Crystal record: La2Nb2O7 (C2/m)

La2Nb2O7 was modelled from La2Ti2O7 (C2/m) by replacing Ti by Nb.

r2SCAN: meta-GGA DFT (VASP), gave the structure
HSE06: hybrid DFT (VASP), at the r2SCAN geometry
PBEsol: plane-wave DFT (VASP), relaxed for itself
MACE-MPA-0: machine-learned potential, relaxed for itself

Computing times, on virtual CPUs of a shared Intel Xeon server
Method | k-points | One run
r2SCAN (VASP) | 6×6×7 | not given
PBEsol (VASP) | 6×6×7 | not given
HSE06 (VASP) | 3×3×4 | not given
MACE-MPA-0 | n/a | under 1 s on 1 CPU
PBEsol+DMFT (w2dynamics) | 6×6×6 | 13 min on 8 CPUs
One run is the wall time to compute the 11-atom cell from scratch, at fixed geometry with those k-points, plus any analysis of its bands, orbitals and charges, which differs between methods. DMFT's k-points and times are for primitive cells, which can have fewer atoms, and one run covers its bands and all the iterations of its loop.

The density of states is a broadened average over interpolated bands, and can be 20% or more from the value at the Fermi level itself. A review of the runs doubts the band gap from r2SCAN (VASP), HSE06 (VASP) and PBEsol (VASP), as a missing or small moment may come from starting with too little spin, or none.

The crystal is monoclinic (C2/m). Its primitive cell in fractional coordinates:
a, b, c = 6.255, 6.255, 5.417 Å; α, β, γ = 96.24°, 96.24°, 112.81°
O 0 0 0.5
O 0.4411 0.4411 0.7141
O 0.5589 0.5589 0.2859
O 0.0595 0.3875 0.2189
O 0.9405 0.6125 0.7811
O 0.6125 0.9405 0.7811
O 0.3875 0.0595 0.2189
Nb 0.2469 0.2469 0.382
Nb 0.7531 0.7531 0.618
La 0.6824 0.3176 0
La 0.3176 0.6824 0

Property | Method and value
Band gap (eV) | r2SCAN gives 0.04, HSE06 gives 0.42, PBEsol gives 0.00
Formation energy (eV/atom) | r2SCAN gives −3.156, PBEsol gives −2.956, MACE-MPA-0 gives −3.014
Volume per atom (Å³) | r2SCAN gives 17.42, PBEsol gives 17.14, MACE-MPA-0 gives 18.21
Bulk modulus (GPa) | MACE-MPA-0 gives 74
Density of states within 0.4 eV of E_F (states/eV per atom) | PBEsol gives 0.52

Dynamical mean-field theory (PBEsol+DMFT in w2dynamics; U = 3.1 eV and J = 0.48 eV on Nb d; a static U of 8 eV on O p; no 4f states) describes the paramagnet at 600 K. Such results depend on U and J, and some true Mott insulators stay metals. The paramagnet is a semimetal, or has a gap too narrow to survive at this temperature. It has no large unscreened d moment.

At 0 K, MACE-MPA-0 finds no imaginary vibration at the zone centre.